Relaxed structures: NaNCO

A uniaxial stress strained NaNCO along [0001]. Positive strain is tensile. The atoms and the rest of the lattice relaxed, so that the only stress is the imposed one.

NaNCO (R3m), +0.8% uniaxial strain along [0001], relaxed in PBE (VASP):
{"group": "R3m", "cell": {"a": 3.672, "c": 15.313}, "sites": [["C", "3a", 0, 0, 0.9995], ["N", "3a", 0, 0, 0.0775], ["Na", "3a", 0, 0, 0.494], ["O", "3a", 0, 0, 0.919]]}

NaNCO (R3m), +0.8% uniaxial strain along [0001], relaxed in LDA (SIESTA):
{"group": "R3m", "cell": {"a": 3.441, "c": 15.089}, "sites": [["C", "3a", 0, 0, 0.0016], ["N", "3a", 0, 0, 0.9213], ["Na", "3a", 0, 0, 0.5036], ["O", "3a", 0, 0, 0.0835]]}

NaNCO (R3m), +1.6% uniaxial strain along [0001], relaxed in PBE (VASP):
{"group": "R3m", "cell": {"a": 3.662, "c": 15.434}, "sites": [["C", "3a", 0, 0, 0.9995], ["N", "3a", 0, 0, 0.0769], ["Na", "3a", 0, 0, 0.4939], ["O", "3a", 0, 0, 0.9197]]}

NaNCO (R3m), +1.6% uniaxial strain along [0001], relaxed in LDA (SIESTA):
{"group": "R3m", "cell": {"a": 3.429, "c": 15.208}, "sites": [["C", "3a", 0, 0, 0.0015], ["N", "3a", 0, 0, 0.9219], ["Na", "3a", 0, 0, 0.5037], ["O", "3a", 0, 0, 0.0828]]}

NaNCO (R3m), +2.4% uniaxial strain along [0001], relaxed in PBE (VASP):
{"group": "R3m", "cell": {"a": 3.652, "c": 15.556}, "sites": [["C", "3a", 0, 0, 0.0005], ["N", "3a", 0, 0, 0.9237], ["Na", "3a", 0, 0, 0.5063], ["O", "3a", 0, 0, 0.0796]]}

NaNCO (R3m), +2.4% uniaxial strain along [0001], relaxed in LDA (our DFT code):
{"group": "R3m", "cell": {"a": 3.429, "c": 15.286}, "sites": [["C", "3a", 0, 0, 0.9988], ["N", "3a", 0, 0, 0.0762], ["Na", "3a", 0, 0, 0.4957], ["O", "3a", 0, 0, 0.9192]]}

NaNCO (R3m), +2.4% uniaxial strain along [0001], relaxed in r2SCAN (our DFT code):
{"group": "R3m", "cell": {"a": 3.547, "c": 15.422}, "sites": [["C", "3a", 0, 0, 0.9992], ["N", "3a", 0, 0, 0.0759], ["Na", "3a", 0, 0, 0.4948], ["O", "3a", 0, 0, 0.9201]]}

NaNCO (R3m), +2.4% uniaxial strain along [0001], other dimensions held, relaxed in PBE (VASP):
{"group": "R3m", "cell": {"a": 3.682, "c": 15.556}, "sites": [["C", "3a", 0, 0, 0.9997], ["N", "3a", 0, 0, 0.0765], ["Na", "3a", 0, 0, 0.4933], ["O", "3a", 0, 0, 0.9205]]}

NaNCO (R3m), +2.4% uniaxial strain along [0001], other dimensions held, relaxed in LDA (SIESTA):
{"group": "R3m", "cell": {"a": 3.455, "c": 15.328}, "sites": [["C", "3a", 0, 0, 0.9986], ["N", "3a", 0, 0, 0.0777], ["Na", "3a", 0, 0, 0.4958], ["O", "3a", 0, 0, 0.9179]]}
